MgAuCu2 (I4/mmm)

This crystal was derived from MgAgCu2 (I4/mmm) by replacing Ag by Au.

How was it computed?
We optimised the atoms and lattice with plane-wave r2SCAN in our DFT code, keeping the symmetry. For comparison we relaxed it with the hybrid HSE06 (our DFT code).

Computing times, on virtual CPUs of a shared AMD EPYC server
Method | k-points | One run
r2SCAN (our DFT code) | 12×12×12 | 49 s on 1 CPU
TPSS (VASP) | 12×12×12 | not given
HSE06 (our DFT code) | 10×10×10 | 34 s on 6 CPUs
HISS+SOC (our DFT code) | 10×10×10 | 2.3 min on 16 CPUs
One run is the wall time to compute the 4-atom cell from scratch, at fixed geometry with those k-points, plus any analysis of its bands, orbitals and charges, which differs between methods.

The plasma energy is the unscreened one, from the bands' slopes on the Fermi surface, which was sampled on a fine grid of its own, and not on the k-mesh. It is not the plasmon's energy, which is shifted by transitions between bands. Among metals that have been measured, Drude fits to optical data mostly come within 10% of such values for simple and noble metals. They are up to about 40% lower for transition metals and their compounds, and lower still for strongly correlated ones. The mean over directions is a root mean square. Spin-orbit coupling can matter with Au: in tests on metals with 5d elements, it lowered the plasma energy by 5% typically and 17% at most. The resistivity is only the part that phonons cause in a perfect, ordered crystal, by the Boltzmann equation with harmonic phonons and no thermal expansion. In tests, half of 74 compounds measured 1.1 to 2 times r2SCAN's value, or 1.2 to 2.1 times PBEsol's, in part from their defects. A quarter measured more, carbides often several times as much, and a few about a third less than was computed. Spin-orbit coupling is left out, and can matter with Au: in tests with Ta, W, Re, Ir and Pt, leaving it out put the resistivity 4 to 36% low. The mean over directions is the inverse of the mean conductivity, and is near a polycrystal's value. HSE06 tends to make a metal's bands too wide and its moments too large, so a GGA is often nearer to measurement.

Where are the atoms?
The crystal is tetragonal (I4/mmm). Its primitive cell in fractional coordinates:
a, b, c = 4.728, 4.728, 4.728 Å; α, β, γ = 131.87°, 131.87°, 70.43°
Mg 0 0 0
Cu 0.75 0.25 0.5
Cu 0.25 0.75 0.5
Au 0.5 0.5 0

What is known of its stability?
At 0 K, r2SCAN finds no imaginary vibration in a supercell of 500 atoms.

What does the calculation predict?
Property | Method and value
Formation energy (eV/atom) | r2SCAN gives −0.211, HSE06 gives −0.250
Volume per atom (Å³) | r2SCAN gives 14.36, HSE06 gives 14.78
Resistivity from phonons at 300 K (mean over directions), in μΩ cm | r2SCAN gives 4.19
Drude plasma energy (mean over directions), in eV | r2SCAN gives 8.27

It has no band gap in r2SCAN. It has none in HSE06 or HISS+SOC either. The force field EAM has no result, as it relaxes the crystal to another structure.